HfSnN2F2 (P-4m2)

This crystal was built from HfZrN2F2 (P-4m2; itself made from ZrO2 by substitution) by replacing Zr by Sn.

Method
We optimised the atoms and lattice with plane-wave PBEsol in GPAW, keeping the symmetry. We then ran G0W0@PBEsol (VASP) and the hybrid HSE06 (VASP) on the result. For comparison we relaxed it with the machine-learned potential SevenNet-l3i5.

Computing times, on virtual CPUs of a shared server
Method | k-points | One run
PBEsol (GPAW) | 7×7×5 | 66 s on 2 CPUs
TPSS (VASP) | 7×7×5 | not given
HSE06 (VASP) | 4×4×3 | not given
G0W0@PBEsol (VASP) | 3×3×2 | not given
SevenNet-l3i5 | n/a | under 1 s on 1 CPU
One run is the wall time to compute the 6-atom cell from scratch, at fixed geometry with those k-points, plus any analysis of its bands, orbitals and charges, which differs between methods.

A machine-learned potential finds that this structure, once disturbed, distorts and gains at least 90 meV per atom. The G0W0@PBEsol gap is rough, as its k-mesh is coarse.

Structure
data_HfSnN2F2
_symmetry_space_group_name_H-M 'P-4m2'
_symmetry_Int_Tables_number 115
_cell_length_a 3.629
_cell_length_b 3.629
_cell_length_c 5.354
_cell_angle_alpha 90
_cell_angle_beta 90
_cell_angle_gamma 90
loop_
_atom_site_label
_atom_site_fract_x
_atom_site_fract_y
_atom_site_fract_z
N1 0 0.5 0.2202
F1 0.5 0 0.3118
Sn1 0 0 0
Hf1 0.5 0.5 0.5

Hf has 4 F at 2.08 and 4 N at 2.35 Å; Sn has 4 F at 2.47 and 4 N at 2.16 Å.

Properties
Property | Method and value
Band gap (eV) | PBEsol gives 1.57, G0W0@PBEsol gives 2.72, HSE06 gives 2.89
Formation energy (eV/atom) | PBEsol gives −1.631
Volume per atom (Å³) | PBEsol gives 11.75, SevenNet-l3i5 gives 12.00
Harmonic-mean electron mass (m_e) | PBEsol gives 0.337
Harmonic-mean hole mass (m_e) | PBEsol gives 1.57
Highest TO phonon at Γ (cm⁻¹) | PBEsol gives 604, SevenNet-l3i5 gives 609

In PBEsol the gap is indirect; the valence edge is mainly N p.

Stability
At 0 K, PBEsol finds it unstable against strain.